Crystal record: Ba3Ir2CoO9 (P63/mmc)

The starting structure is Materials Project mp-1214637.

Method
VASP relaxed the atoms and the lattice in PBE+U, with PBE PAW potentials (O, Co, Ba_sv_GW, Ir), a 520 eV cutoff, Gaussian smearing of 0.05 eV, U = 3.32 eV on Co d and 5×5×2 k-points along the computed cell's own vectors. r2SCAN was run once at that geometry, with no U, from the same starting spins. The spins are collinear and spin–orbit coupling is left out, so no moment has an orbital part. An atom's moment is the part within a sphere round it, so the atoms' moments needn't add up to the cell's. In a test, such moments on V to Ni lay typically 0.2 to 0.4 μB from measured ordered moments. In a test, a search of spin orders like the one below ended with antiparallel spins for three in four known antiferromagnets, and with parallel ones for seven in eight ferromagnets.

Computing times, on virtual CPUs of a shared Intel Xeon server
Method | k-points | Work | Runs | Total CPU time
PBE+U (VASP) | 5×5×2 | 1 cell of 30 atoms, relaxed | 11 | 22 h
r2SCAN (VASP) | 5×5×2 | 1 cell of 30 atoms, fixed geometry | 1 | 1.9 h
A total includes any relaxation, mostly from another method's geometry, and further runs for band edges, spin states, other properties or references, whose cells and meshes can differ.

In a metal, r2SCAN tends to overstate moments. The PBE+U formation energy is against the pure elements, each relaxed by the same method but with no U on Co. It includes the fitted corrections of Wang et al. (2021) that the Materials Project uses: −0.687 eV for each O and −1.638 eV for each Co. In a test on known compounds, such values lay typically 0.05 eV per atom from measured enthalpies, and over 0.18 in one case of ten. It doesn't show whether the crystal is stable against other compounds.

Results
Property | Method and value
Net spin moment of the 30-atom cell | PBE+U gives 0.00 μB, r2SCAN gives 0.00 μB
Formation energy | PBE+U gives −2.084 eV/atom
Volume | PBE+U gives 13.78 Å³ per atom

In PBE+U the state given has antiparallel spins that cancel, and no gap or one of under 0.1 eV. Its spins started with sizes of 4 μB on Co and 1 μB on Ir. The crystal was first relaxed from a start with parallel spins, and two other patterns of signs were then tried at that geometry. The lower lay 18 meV per atom of Co or Ir below the first state, so it was relaxed in its turn and is the one given. The first had parallel spins, with a net moment of 9.67 μB for this cell. An order that wasn't tried may lie lower. The relaxation kept the symmetry of the atoms and their starting spins. Any distortions of under 0.02 Å were then averaged out.

Structure
The crystal is hexagonal (P63/mmc). Its 30-atom cell in extended XYZ format, in Å:
30
Lattice="5.7875 0 0 -2.8938 5.0122 0 0 0 14.2525" pbc="T T T"
O -1.365 2.553 10.689
O 4.259 2.459 3.563
O 1.365 2.553 10.689
O 1.529 2.459 3.563
O 0 4.918 10.689
O 2.894 0.095 3.563
O 1.475 0.851 1.16
O 1.419 4.161 13.092
O 4.313 0.851 1.16
O 1.419 4.161 8.286
O -1.419 4.161 13.092
O 1.475 0.851 5.966
O 2.894 3.309 1.16
O -1.419 4.161 8.286
O 0 1.703 13.092
O 4.313 0.851 5.966
O 0 1.703 8.286
O 2.894 3.309 5.966
Co 0 0 7.126
Co 0 0 0
Ba 2.894 1.671 8.34
Ba 0 3.341 5.913
Ba 0 3.341 1.213
Ba 2.894 1.671 13.039
Ba 0 0 10.689
Ba 0 0 3.563
Ir 2.894 1.671 2.26
Ir 0 3.341 11.993
Ir 0 3.341 9.386
Ir 2.894 1.671 4.866

Spin moments in μB, in the same order of atoms:
PBE+U: 0.00 0.00 0.00 0.00 0.00 0.00 −0.16 −0.16 −0.16 0.16 −0.16 0.16 −0.16 0.16 −0.16 0.16 0.16 0.16 2.83 −2.83 0.00 0.00 0.00 0.00 0.00 0.00 −0.61 −0.61 0.61 0.61
r2SCAN: 0.00 0.00 0.00 0.00 0.00 0.00 −0.21 −0.21 −0.21 0.21 −0.21 0.21 −0.21 0.21 −0.21 0.21 0.21 0.21 2.81 −2.80 0.00 0.00 0.00 0.00 0.00 0.00 −0.81 −0.81 0.81 0.81